Relaxed structures: Ba3In2O6

Films of Ba3In2O6 with (101) faces were cut to different thicknesses. Each has the bulk's composition, and bare surfaces. The in-plane lattice was held at the bulk's, and all atoms relaxed.

Ba3In2O6 (I4/mmm), relaxed in PBEsol (VASP):
{"group": "I4/mmm", "cell": {"a": 4.188, "c": 21.421}, "sites": [["Ba", "2b", 0, 0, 0.5], ["Ba", "4e", 0, 0, 0.3171], ["In", "4e", 0, 0, 0.1024], ["O", "4e", 0, 0, 0.1996], ["O", "8g", 0, 0.5, 0.0835]]}

The (101) surface of Ba3In2O6 (I4/mmm), 4.1 Å film, relaxed in PBEsol (VASP):
11
Lattice="4.1883 0 0 -2.0941 10.9135 0 0 0 16.4238" pbc="T T F"
O 2.094 1.762 6.465
In 0 2.169 6.712
O 0 4.13 7.396
Ba 0 6.616 7.584
O 2.094 8.789 7.809
Ba 0 10.512 8.212
O 0 1.321 8.615
Ba 2.094 3.494 8.839
O 2.094 5.98 9.028
In 2.094 7.94 9.711
O 0 8.348 9.959

The (101) surface of Ba3In2O6 (I4/mmm), 8.2 Å film, relaxed in PBEsol (VASP):
22
Lattice="4.1883 0 0 -2.0941 10.9135 0 0 0 20.5342" pbc="T T F"
O 2.094 1.845 6.446
In 0 2.324 6.691
O 0 4.223 7.458
Ba 0 6.711 7.736
O 2.094 8.537 7.845
Ba 0 10.474 8.082
O 0 1.159 8.457
Ba 2.094 3.507 9.002
O 2.094 5.992 9.548
In 2.094 8.072 9.922
O 0 8.476 10.018
O 2.094 0.83 10.516
In 0 1.234 10.612
O 0 3.314 10.986
Ba 0 5.799 11.532
O 2.094 8.147 12.077
Ba 0 9.745 12.452
O 0 0.769 12.689
Ba 2.094 2.595 12.799
O 2.094 5.083 13.076
In 2.094 6.982 13.843
O 0 7.461 14.088

The (101) surface of Ba3In2O6 (I4/mmm), 12.3 Å film, relaxed in PBEsol (VASP):
33
Lattice="4.1883 0 0 -2.0941 10.9135 0 0 0 24.6447" pbc="T T F"
O 2.094 1.825 6.464
In 0 2.307 6.726
O 0 4.193 7.508
Ba 0 6.688 7.703
O 2.094 8.454 7.794
Ba 0 10.468 8.077
O 0 1.123 8.48
Ba 2.094 3.506 9.065
O 2.094 5.939 9.626
In 2.094 8.022 9.878
O 0 8.415 9.914
O 2.094 0.885 10.501
In 0 1.295 10.63
O 0 3.337 11.107
Ba 0 5.869 11.622
O 2.094 7.982 12.022
Ba 0 9.708 12.322
O 0 0.52 12.623
Ba 2.094 2.633 13.023
O 2.094 5.165 13.538
In 2.094 7.207 14.015
O 0 7.617 14.144
O 2.094 0.087 14.73
In 0 0.48 14.767
O 0 2.563 15.019
Ba 0 4.996 15.579
O 2.094 7.379 16.165
Ba 0 8.948 16.568
O 0 0.048 16.851
Ba 2.094 1.814 16.941
O 2.094 4.309 17.137
In 2.094 6.195 17.919
O 0 6.677 18.18
